Crystal record: Y4Rh3Pt (P4/mmm)

The starting structure is a calculated one from the Alexandria database (agm005918175).

Method
Structure relaxed by r2SCAN in the program VASP. Also run on that structure: the hybrid HSE06 (VASP). Relaxed separately: PBEsol (Quantum ESPRESSO) and the machine-learned potential PET-MAD-S 1.6.

Computing times, on virtual CPUs of a shared Intel Xeon server
Method | k-points | One run
r2SCAN (VASP) | 8×8×6 | not given
r2SCAN (GPAW) | 8×8×6 | 3.2 min on 8 CPUs
PBEsol (Quantum ESPRESSO) | 8×8×6 | not given
rMS-RPBEl (VASP) | 8×8×6 | not given
HSE06 (VASP) | 6×6×6 | not given
PET-MAD-S 1.6 | n/a | under 1 s on 1 CPU
One run is the wall time to compute the 8-atom cell from scratch, at fixed geometry with those k-points, plus any analysis of its bands, orbitals and charges, which differs between methods. HSE06 (VASP) takes its exact exchange from every second k-point along each axis.

HSE06 tends to make a metal's bands too wide and its moments too large, so a GGA is often nearer to measurement. The density of states is a broadened average over interpolated bands, and can be 20% or more from the value at the Fermi level itself. The k-mesh alone can make changes of about 3% in the density of states, so its trend here is hardly resolved.

Properties
Method | Formation energy (eV/atom) | Volume per atom (Å³) | Bulk modulus (GPa) | Density of states at E_F (states/eV per atom)
r2SCAN | −1.002 | 20.25 | n/a | 0.50
HSE06 | n/a | n/a | n/a | 0.36
PBEsol | −0.896 | 19.63 | n/a | 0.51
PET-MAD-S 1.6 | −1.009 | 20.23 | 101 | n/a

It has no band gap in r2SCAN. It has none in HSE06 either.

Stability
At 0 K, PET-MAD-S 1.6 finds no imaginary vibration in a supercell of 64 atoms.

Structure
The crystal is tetragonal, P4/mmm (No. 123), with a = 4.844 Å, c = 6.904 Å. Its sites are Y 4i (0, 1/2, 0.248); Rh 1a (0, 0, 0), 1b (0, 0, 1/2), 1c (1/2, 1/2, 0); Pt 1d (1/2, 1/2, 1/2).